BaMgAs (I4/mmm)

This crystal was modelled from BaCaAs (I4/mmm; itself made from Ca2As by substitution) by replacing Ca by Mg.

VASP relaxed the cell in PBE, with PBE PAW potentials (Mg, As, Ba_sv), a 450 eV cutoff, Gaussian smearing of 0.1 eV. A copy was also relaxed with the machine-learned potential SevenNet-l3i5.

Computing times, on virtual CPUs of a shared server
Method | k-points | One run
PBE (VASP) | 7×7×7 | 1.9 min on 1 CPU
SCAN (VASP) | 7×7×7 | 4.6 min on 2 CPUs
SevenNet-l3i5 | n/a | under 1 s on 1 CPU
One run is the wall time to compute the 6-atom cell from scratch, at fixed geometry with those k-points, plus any analysis of its bands, orbitals and charges, which differs between methods.

A machine-learned potential finds that this structure, once disturbed, distorts and gains at least 416 meV per atom. The density of states is a broadened average over interpolated bands, and can be 20% or more from the value at the Fermi level itself.

Method | Formation energy (eV/atom) | Volume per atom (Å³) | Density of states at E_F (states/eV per atom) | Highest phonon at Γ (cm⁻¹)
PBE | −0.348 | 32.55 | 0.56 | n/a
SevenNet-l3i5 | −0.421 | 33.40 | n/a | 294

It has no band gap in PBE, and the states at the Fermi level are mainly Ba d and As p. Local-orbital PBEsol in the program SIESTA disagrees on the volume per atom, giving 28.12 Å³.

At 0 K, local-orbital PBEsol in the program SIESTA finds it unstable, with imaginary vibration at the zone centre (down to 98i cm⁻¹).

Tetragonal, I4/mmm (No. 139), with a = 5.065 Å, c = 15.226 Å
Mg 4e (0, 0, 0.3111)
As 4e (0, 0, 0.1435)
Ba 4c (0, 1/2, 0)